Relaxed structures: LuPd2Sn

In LuPd2Sn, every Sn atom was replaced by In, Sb or Pb. Each began in the structure of LuPd2Sn, and the atoms and the lattice relaxed within its symmetry.

LuPd2Sn (Fm-3m), relaxed in LAK (VASP):
{"group": "Fm-3m", "cell": {"a": 6.799}, "sites": [["Lu", "4b", 0, 0, 0.5], ["Pd", "8c", 0.25, 0.25, 0.25], ["Sn", "4a", 0, 0, 0]]}

LuPd2In (Fm-3m), relaxed in PBEsol (VASP):
{"group": "Fm-3m", "cell": {"a": 6.619}, "sites": [["In", "4a", 0, 0, 0], ["Lu", "4b", 0, 0, 0.5], ["Pd", "8c", 0.25, 0.25, 0.25]]}

LuPd2In (Fm-3m), relaxed in LDA (GPAW):
{"group": "Fm-3m", "cell": {"a": 6.542}, "sites": [["In", "4a", 0, 0, 0], ["Lu", "4b", 0, 0, 0.5], ["Pd", "8c", 0.25, 0.25, 0.25]]}

LuPd2In (Fm-3m), relaxed in LAK (VASP):
{"group": "Fm-3m", "cell": {"a": 6.802}, "sites": [["In", "4a", 0, 0, 0], ["Lu", "4b", 0, 0, 0.5], ["Pd", "8c", 0.25, 0.25, 0.25]]}

LuPd2Sb (Fm-3m), unstable to distortion according to a learned potential, relaxed in PBEsol (VASP):
{"group": "Fm-3m", "cell": {"a": 6.648}, "sites": [["Lu", "4b", 0, 0, 0.5], ["Pd", "8c", 0.25, 0.25, 0.25], ["Sb", "4a", 0, 0, 0]]}

LuPd2Sb (Fm-3m), unstable to distortion according to a learned potential, relaxed in LDA (GPAW):
{"group": "Fm-3m", "cell": {"a": 6.58}, "sites": [["Lu", "4b", 0, 0, 0.5], ["Pd", "8c", 0.25, 0.25, 0.25], ["Sb", "4a", 0, 0, 0]]}

LuPd2Sb (Fm-3m), unstable to distortion according to a learned potential, relaxed in LAK (VASP):
{"group": "Fm-3m", "cell": {"a": 6.817}, "sites": [["Lu", "4b", 0, 0, 0.5], ["Pd", "8c", 0.25, 0.25, 0.25], ["Sb", "4a", 0, 0, 0]]}

LuPd2Pb (Fm-3m), relaxed in PBEsol (VASP):
{"group": "Fm-3m", "cell": {"a": 6.717}, "sites": [["Lu", "4b", 0, 0, 0.5], ["Pb", "4a", 0, 0, 0], ["Pd", "8c", 0.25, 0.25, 0.25]]}

LuPd2Pb (Fm-3m), relaxed in LDA (GPAW):
{"group": "Fm-3m", "cell": {"a": 6.639}, "sites": [["Lu", "4b", 0, 0, 0.5], ["Pb", "4a", 0, 0, 0], ["Pd", "8c", 0.25, 0.25, 0.25]]}

LuPd2Pb (Fm-3m), relaxed in LAK (VASP):
{"group": "Fm-3m", "cell": {"a": 6.933}, "sites": [["Lu", "4b", 0, 0, 0.5], ["Pb", "4a", 0, 0, 0], ["Pd", "8c", 0.25, 0.25, 0.25]]}

LuPd2Pb (Fm-3m), held on the lattice of LuPd2Sn, relaxed in PBEsol (VASP):
{"group": "Fm-3m", "cell": {"a": 6.622}, "sites": [["Lu", "4b", 0, 0, 0.5], ["Pb", "4a", 0, 0, 0], ["Pd", "8c", 0.25, 0.25, 0.25]]}

LuPd2Pb (Fm-3m), held on the lattice of LuPd2Sn, relaxed in LDA (GPAW):
{"group": "Fm-3m", "cell": {"a": 6.553}, "sites": [["Lu", "4b", 0, 0, 0.5], ["Pb", "4a", 0, 0, 0], ["Pd", "8c", 0.25, 0.25, 0.25]]}

LuPd2Pb (Fm-3m), held on the lattice of LuPd2Sn, relaxed in LAK (VASP):
{"group": "Fm-3m", "cell": {"a": 6.799}, "sites": [["Lu", "4b", 0, 0, 0.5], ["Pb", "4a", 0, 0, 0], ["Pd", "8c", 0.25, 0.25, 0.25]]}
